Hexagonal FeRu3 from first principles

FeRu3 was derived from Ru (P63/mmc) by replacing 25% of the Ru by Fe in an ordered pattern.

Structure relaxed by PBEsol in the program Quantum ESPRESSO. Relaxed separately: the machine-learned potential PET-OMat-S.

Computing times, on virtual CPUs of a shared server
Method | k-points | One run
PBEsol (Quantum ESPRESSO) | 9×8×8 | 76 s on 8 CPUs
r2SCAN (GPAW) | 9×8×8 | not given
PET-OMat-S | n/a | under 1 s on 1 CPU
One run is the wall time to compute the 8-atom cell from scratch, at fixed geometry with those k-points, plus any analysis of its bands, orbitals and charges, which differs between methods.

The density of states is a broadened average over interpolated bands, and can be 20% or more from the value at the Fermi level itself. The properties listed below are for a state with no moment on Fe.

Property | Method and value
Formation energy (eV/atom) | PBEsol gives 0.027, PET-OMat-S gives 0.057
Volume per atom (Å³) | PBEsol gives 12.49, PET-OMat-S gives 12.93
Bulk modulus (GPa) | PET-OMat-S gives 263
Density of states at E_F (states/eV per atom) | PBEsol gives 0.86

It has no band gap in PBEsol, and the states at the Fermi level are mainly Ru d and Fe d.

At 0 K, PET-OMat-S finds no imaginary vibration in a supercell of 64 atoms. In PBEsol it is unstable against its elements.

The crystal is hexagonal, P63/mmc (No. 194), with a = 5.274 Å, c = 4.149 Å. Its sites are Fe 2d (2/3, 1/3, 1/4); Ru 6h (0.1701, 0.3402, 1/4).